Computed properties of Cs2AuCuO4 (Amm2)

The starting structure is that of CsCuO2 (Cmcm), with half of the Cu replaced by Au in one ordered arrangement.

Method
The geometry is from PBEsol (ABINIT, 46 Ha cutoff) under symmetry constraints. Single-point runs followed with PBEsol+U (Quantum ESPRESSO; U = 6 eV on Cu 3d with ortho-atomic projectors). Values from local-orbital LDA+U (SIESTA; U = 4.5 eV on Cu 3d) and the machine-learned potential SevenNet-0 follow a separate relaxation.

Computing times, on virtual CPUs of a shared server
Method | k-points | One run
PBEsol (ABINIT) | 5×6×6 | 8.3 min on 16 CPUs
PBEsol+U (Quantum ESPRESSO) | 5×6×6 | not given
LDA+U (SIESTA) | 5×6×6 | not given
SevenNet-0 | n/a | under 1 s on 1 CPU
One run is the wall time to compute the 8-atom cell from scratch, at fixed geometry with those k-points, plus any analysis of its bands, orbitals and charges, which differs between methods.

In PBEsol+U, the valence edge lies off the points of symmetry and was only roughly located, which at times puts the hole mass 10% or more off.

Structure
Orthorhombic, Amm2 (No. 38), with a = 5.770 Å, b = 5.234 Å, c = 12.110 Å
O 4c (0.266, 0, 0.1026), 4c (0.273, 0, 0.8957)
Cu 2b (1/2, 0, 0.0012)
Cs 2b (1/2, 0, 0.3137), 2a (0, 0, 0.6915)
Au 2a (0, 0, 0.9969)

Cu has 4 O at 1.83 Å.

Stability
At 0 K, LDA+U finds no imaginary vibration at the zone centre.

Properties
Band gap (eV): PBEsol+U gives 0.94, LDA+U gives 0.75
Formation energy (eV/atom): PBEsol gives −0.939, SevenNet-0 gives −0.910
Volume per atom (Å³): PBEsol gives 22.86, LDA+U gives 21.34, SevenNet-0 gives 24.32
Bulk modulus (GPa): SevenNet-0 gives 28
Harmonic-mean hole mass (m_e): PBEsol+U gives 1.96
Highest TO phonon at Γ (cm⁻¹): LDA+U gives 646, SevenNet-0 gives 597

mBJ in the program VASP has no result, as it failed a test of convergence.